Crystal record: Ru3CdAl4 (Pmmm)

Ru3CdAl4 was derived from Ru3AuAl4 (Pmmm) by replacing Au by Cd.

r2SCAN: meta-GGA DFT (our DFT code), gave the structure
PBEsol: plane-wave DFT (our DFT code), relaxed for itself
PET-MAD-S 1.6: machine-learned potential, relaxed for itself

Computing times, on virtual CPUs of a shared AMD EPYC server
Method | k-points | One run
r2SCAN (our DFT code) | 12×9×5 | 60 s on 1 CPU
PBEsol (our DFT code) | 12×9×5 | 38 s on 1 CPU
TM (VASP) | 12×9×5 | not given
r2SCAN+SOC (our DFT code) | 12×9×5 | 62 s on 2 CPUs
HSE06 (our DFT code) | 10×7×4 | 58 s on 4 CPUs
HSEsol (our DFT code) | 10×7×4 | 50 s on 4 CPUs
PET-MAD-S 1.6 | n/a | under 1 s on 1 CPU
One run is the wall time to compute the 8-atom cell from scratch, at fixed geometry with those k-points, plus any analysis of its bands, orbitals and charges, which differs between methods.

The resistivity is only the part that phonons cause in a perfect, ordered crystal, by the Boltzmann equation with harmonic phonons and no thermal expansion. In tests, half of 74 compounds measured 1.1 to 2 times r2SCAN's value, or 1.2 to 2.1 times PBEsol's, in part from their defects. A quarter measured more, carbides often several times as much, and a few about a third less than was computed. The mean over directions is the inverse of the mean conductivity, and is near a polycrystal's value.

The crystal is orthorhombic (Pmmm). Its primitive cell in POSCAR format:
Ru3CdAl4
1.0
3.1011 0 0
0 4.2523 0
0 0 8.5759
Al Ru Cd
4 3 1
Direct
0.5 0.5 0
0.5 0.5 0.5
0.5 0 0.225
0.5 0 0.775
0 0 0
0 0.5 0.2599
0 0.5 0.7401
0 0 0.5

At 0 K, r2SCAN finds no imaginary vibration in a supercell of 192 atoms.

Property | Method and value
Formation energy (eV/atom) | r2SCAN gives −0.521, PBEsol gives −0.457, PET-MAD-S 1.6 gives −0.533
Volume per atom (Å³) | r2SCAN gives 14.14, PBEsol gives 14.03, PET-MAD-S 1.6 gives 14.18
Resistivity from phonons at 300 K (mean over directions), in μΩ cm | r2SCAN gives 9.44, PBEsol gives 9.77
Bulk modulus (GPa) | PBEsol gives 178, PET-MAD-S 1.6 gives 165

It has no band gap in r2SCAN. It has none in HSE06 or HSEsol either.